Relaxed structures: BaI2

In BaI2, every I atom was replaced by H, Cl or Br. Each began in the structure of BaI2, and the atoms and the lattice relaxed within its symmetry.

BaH2 (Pnma), relaxed in PBE (VASP):
{"group": "Pnma", "cell": {"a": 6.814, "b": 4.154, "c": 7.837}, "sites": [["Ba", "4c", 0.239, 0.75, 0.3877], ["H", "4c", 0.0282, 0.25, 0.1809], ["H", "4c", 0.1451, 0.25, 0.5716]]}

BaCl2 (Pnma), relaxed in PBE (VASP):
{"group": "Pnma", "cell": {"a": 7.96, "b": 4.809, "c": 9.515}, "sites": [["Ba", "4c", 0.2469, 0.25, 0.8884], ["Cl", "4c", 0.022, 0.25, 0.1652], ["Cl", "4c", 0.1416, 0.25, 0.5739]]}

BaBr2 (Pnma), relaxed in PBE (VASP):
{"group": "Pnma", "cell": {"a": 8.363, "b": 5.061, "c": 10.05}, "sites": [["Ba", "4c", 0.2453, 0.25, 0.8895], ["Br", "4c", 0.0204, 0.25, 0.1647], ["Br", "4c", 0.1417, 0.25, 0.5751]]}

BaBr2 (Pnma), held on the lattice of BaI2, relaxed in PBE (VASP):
{"group": "Pnma", "cell": {"a": 8.969, "b": 5.428, "c": 10.839}, "sites": [["Ba", "4c", 0.2396, 0.25, 0.9359], ["Br", "4c", 0.0358, 0.75, 0.8664], ["Br", "4c", 0.1243, 0.25, 0.6005]]}

BaBr2 (Pnma), held on the lattice of BaI2, relaxed in PBEsol (SIESTA):
{"group": "Pnma", "cell": {"a": 8.73, "b": 5.265, "c": 10.568}, "sites": [["Ba", "4c", 0.2392, 0.25, 0.916], ["Br", "4c", 0.0137, 0.75, 0.856], ["Br", "4c", 0.1342, 0.25, 0.5933]]}
